Computed properties of NiGeOS (P4/nmm)

NiGeOS was built from CoGeOS (P4/nmm) by replacing Co by Ni.

Structure relaxed by r2SCAN+rVV10 in the program VASP. Relaxed separately: rev-vdW-DF2 (VASP).

Computing times, on virtual CPUs of a shared Intel Xeon server
Method | k-points | One run
r2SCAN+rVV10 (VASP) | 11×11×3 | not given
rev-vdW-DF2 (VASP) | 11×11×3 | not given
r2SCAN (VASP) | 11×11×3 | not given
HSE06 (VASP) | 6×6×2 | not given
PBEsol+DMFT (w2dynamics) | 10×10×4 | 5.7 min on 8 CPUs
One run is the wall time to compute the 8-atom cell from scratch, at fixed geometry with those k-points, plus any analysis of its bands, orbitals and charges, which differs between methods. DMFT's k-points and times are for primitive cells, which can have fewer atoms, and one run covers its bands and all the iterations of its loop.

A machine-learned potential finds that this structure, once disturbed, distorts and gains at least 207 meV per atom. The properties listed below are for a state with no moment on Ni. The formation energy's elemental references include the S8 molecule. Optical values are for the mean permittivity over polarisations, from direct transitions, broadened by 0.1 eV or more, and lack excitons, local fields and phonons. They have a k-mesh of their own (22×22×6), which can leave them a few per cent off. Free electrons have Gaussian fillings of 0.2 eV here, and an assumed damping of 0.1 eV. In tests on known metals, the reflectance of orange or red light was typically 5 points off, but up to 30 in coloured ones such as copper and gold. In tests on known crystals, the index and extinction at 193 nm were typically 0.1 off, and at times 0.6. The density of states is a broadened average over interpolated bands, and can be 20% or more from the value at the Fermi level itself.

Property | Method and value
Formation energy (eV/atom) | r2SCAN+rVV10 gives −0.606, rev-vdW-DF2 gives −0.633
Volume per atom (Å³) | r2SCAN+rVV10 gives 17.11, rev-vdW-DF2 gives 17.28
Reflectance at 589 nm (%) | r2SCAN+rVV10 gives 36.5, rev-vdW-DF2 gives 37.3
Refractive index at 589 nm | r2SCAN+rVV10 gives 2.25, rev-vdW-DF2 gives 2.06
Extinction coefficient at 193 nm | r2SCAN+rVV10 gives 0.99, rev-vdW-DF2 gives 0.96
Density of states at E_F (states/eV per atom) | r2SCAN+rVV10 gives 0.47, rev-vdW-DF2 gives 0.50

It has no band gap in r2SCAN+rVV10, and the states at the Fermi level are mainly Ni d and S p. Dynamical mean-field theory (PBEsol+DMFT in w2dynamics; U = 8.9 eV and J = 0.93 eV on Ni d; a static U of 8 eV on O p and 3 eV on S p) describes the paramagnet at 600 K. Such results depend on U and J, and some true Mott insulators stay metals. The paramagnet is a Fermi liquid. It has a mass enhancement of 1.6 and no large unscreened d moment.

{"space_group": "P4/nmm (No. 129, origin choice 1)", "abc_angstrom": [3.342, 3.342, 12.254], "angles": [90, 90, 90], "sites": [["O", "2a", 0, 0, 0], ["S", "2c", 0, 0.5, 0.3892], ["Ni", "2c", 0.5, 0, 0.4321], ["Ge", "2c", 0, 0.5, 0.0903]]}